Computed properties of Ti2Co3Ni2Al3 (P4mm)

Ti2Co3Ni2Al3 was derived from Ti2Ru3Ni2Al3 (P4mm; itself made from RuAl by substitution) by replacing Ru by Co.

We optimised the atoms and lattice with plane-wave r2SCAN in VASP, keeping the symmetry. We then ran PBEsol+SOC (VASP) on the result. For comparison we relaxed it with PBEsol (VASP) and the machine-learned potential PET-OMat-S.

Computing times, on virtual CPUs of a shared Intel Xeon server
Method | k-points | One run
r2SCAN (VASP) | 11×11×2 | not given
r2SCAN (GPAW) | 11×11×2 | 15 min on 8 CPUs
PBEsol (VASP) | 11×11×2 | not given
PBEsol+SOC (VASP) | 11×11×2 | not given
MN15-L (VASP) | 11×11×2 | not given
PET-OMat-S | n/a | under 1 s on 1 CPU
PBEsol+DMFT (w2dynamics) | 12×12×2 | not given
One run is the wall time to compute the 10-atom cell from scratch, at fixed geometry with those k-points, plus any analysis of its bands, orbitals and charges, which differs between methods. DMFT's k-points and times are for primitive cells, which can have fewer atoms, and one run covers its bands and all the iterations of its loop.

r2SCAN tends to overstate a metal's moments. The density of states is a broadened average over interpolated bands, and can be 20% or more from the value at the Fermi level itself. The spins were started parallel, and another order may lie lower.

data_Ti2Co3Ni2Al3
_symmetry_space_group_name_H-M 'P4mm'
_symmetry_Int_Tables_number 99
_cell_length_a 2.924
_cell_length_b 2.924
_cell_length_c 14.434
_cell_angle_alpha 90
_cell_angle_beta 90
_cell_angle_gamma 90
loop_
_atom_site_label
_atom_site_fract_x
_atom_site_fract_y
_atom_site_fract_z
Al1 0 0 0.2091
Al2 0 0 0.3978
Al3 0 0 0.5939
Ti1 0 0 0.0045
Ti2 0 0 0.7932
Ni1 0.5 0.5 0.1083
Ni2 0.5 0.5 0.4961
Co1 0.5 0.5 0.3035
Co2 0.5 0.5 0.6926
Co3 0.5 0.5 0.9011

Property | r2SCAN | PBEsol | PBEsol+SOC | PET-OMat-S
Formation energy (eV/atom) | −0.549 | −0.557 | n/a | −0.534
Spin moment per atom (μB) | 0.31 | 0.04 | 0.14 | n/a
Volume per atom (Å³) | 12.34 | 11.99 | n/a | 12.42
Bulk modulus (GPa) | n/a | n/a | n/a | 159
Density of states at E_F (states/eV per atom) | 0.47 | 0.75 | 0.82 | n/a

It has no band gap in r2SCAN, and the states at the Fermi level are mainly Ti d, Co d and Ni d. Dynamical mean-field theory (PBEsol+DMFT in w2dynamics; U = 7.3 eV and J = 0.88 eV on Co d; U = 8.5 eV and J = 0.93 eV on Ni d; U = 3.7 eV and J = 0.57 eV on Ti d) describes the paramagnet at 600 K. Such results depend on U and J. The paramagnet is a Fermi liquid. It has a mass enhancement of 1.5 and no large unscreened d moment.

At 0 K, PET-OMat-S finds no imaginary vibration in a supercell of 40 atoms.